Relaxed structures: FeIn2SnO6

In FeIn2SnO6, the spins of the Fe atoms were started parallel, alternating in sign from one plane of Fe to the next, or absent. Indices refer to the conventional cell of the ordered crystal (R-3). The atoms, the lattice and the sizes of the moments relaxed in each state.

FeIn2SnO6 (R-3), spins ferromagnetic, relaxed in PBEsol (our DFT code):
{"group": "R-3", "cell": {"a": 5.505, "c": 14.124}, "sites": [["Fe", "3a", 0, 0, 0], ["In", "6c", 0, 0, 0.2108], ["O", "18f", 0.0188, 0.635, 0.7566], ["Sn", "3b", 0, 0, 0.5]]}

FeIn2SnO6 (R-3), spins ferromagnetic, relaxed in BEEF-vdW (VASP):
{"group": "R-3", "cell": {"a": 5.589, "c": 14.545}, "sites": [["Fe", "3a", 0, 0, 0], ["In", "6c", 0, 0, 0.2093], ["O", "18f", 0.0164, 0.3813, 0.7577], ["Sn", "3b", 0, 0, 0.5]]}

FeIn2SnO6 (R-3), spins ferromagnetic, relaxed in r2SCAN (our DFT code):
{"group": "R-3", "cell": {"a": 5.501, "c": 14.226}, "sites": [["Fe", "3a", 0, 0, 0], ["In", "6c", 0, 0, 0.2105], ["O", "18f", 0.0163, 0.6337, 0.7577], ["Sn", "3b", 0, 0, 0.5]]}

FeIn2SnO6 (R-3), spins alternating (0001) planes, relaxed in PBEsol (our DFT code):
{"group": "R-3", "cell": {"a": 5.503, "c": 14.105}, "sites": [["Fe", "3a", 0, 0, 0], ["In", "6c", 0, 0, 0.2113], ["O", "18f", 0.0188, 0.3845, 0.7565], ["Sn", "3b", 0, 0, 0.5]]}

FeIn2SnO6 (started in R-3), spins alternating (10-10) planes, relaxed in PBEsol (our DFT code):
{"group": "P-1", "cell": {"a": 5.481, "b": 5.51, "c": 5.648, "alpha": 91.11, "beta": 117.83, "gamma": 119.76}, "sites": [["Fe", "1a", 0, 0, 0], ["In", "2i", 0.419, 0.2101, 0.6294], ["O", "2i", 0.1011, 0.881, 0.7324], ["O", "2i", 0.1504, 0.774, 0.2737], ["O", "2i", 0.4998, 0.6249, 0.7299], ["Sn", "1g", 0, 0.5, 0.5]]}

FeIn2SnO6 (started in R-3), spins alternating (10-10) planes, relaxed in r2SCAN (our DFT code):
{"group": "P-1", "cell": {"a": 5.478, "b": 5.504, "c": 5.668, "alpha": 91.37, "beta": 117.03, "gamma": 119.74}, "sites": [["Fe", "1a", 0, 0, 0], ["In", "2i", 0.4134, 0.2077, 0.6219], ["O", "2i", 0.0998, 0.8793, 0.7282], ["O", "2i", 0.1554, 0.772, 0.2786], ["O", "2i", 0.4896, 0.6195, 0.7245], ["Sn", "1g", 0, 0.5, 0.5]]}

FeIn2SnO6 (started in R-3), spins alternating (10-11) planes, relaxed in PBEsol (our DFT code):
{"group": "P-1", "cell": {"a": 5.497, "b": 5.502, "c": 5.681, "alpha": 61.16, "beta": 61.16, "gamma": 60.07}, "sites": [["Fe", "1a", 0, 0, 0], ["In", "2i", 0.2105, 0.2105, 0.368], ["O", "2i", 0.1218, 0.3733, 0.7301], ["O", "2i", 0.2246, 0.8775, 0.2702], ["O", "2i", 0.373, 0.775, 0.7298], ["Sn", "1h", 0.5, 0.5, 0.5]]}

FeIn2SnO6 (R-3), no spin, relaxed in PBEsol (our DFT code):
{"group": "R-3", "cell": {"a": 5.491, "c": 13.077}, "sites": [["Fe", "3a", 0, 0, 0], ["In", "6c", 0, 0, 0.2223], ["O", "18f", 0.0286, 0.6326, 0.7524], ["Sn", "3b", 0, 0, 0.5]]}

FeIn2SnO6 (R-3), no spin, relaxed in BEEF-vdW (VASP):
{"group": "R-3", "cell": {"a": 5.568, "c": 13.549}, "sites": [["Fe", "3a", 0, 0, 0], ["In", "6c", 0, 0, 0.2184], ["O", "18f", 0.0231, 0.6328, 0.7537], ["Sn", "3b", 0, 0, 0.5]]}

FeIn2SnO6 (R-3), no spin, relaxed in r2SCAN (our DFT code):
{"group": "R-3", "cell": {"a": 5.471, "c": 13.332}, "sites": [["Fe", "3a", 0, 0, 0], ["In", "6c", 0, 0, 0.2167], ["O", "18f", 0.019, 0.6315, 0.754], ["Sn", "3b", 0, 0, 0.5]]}
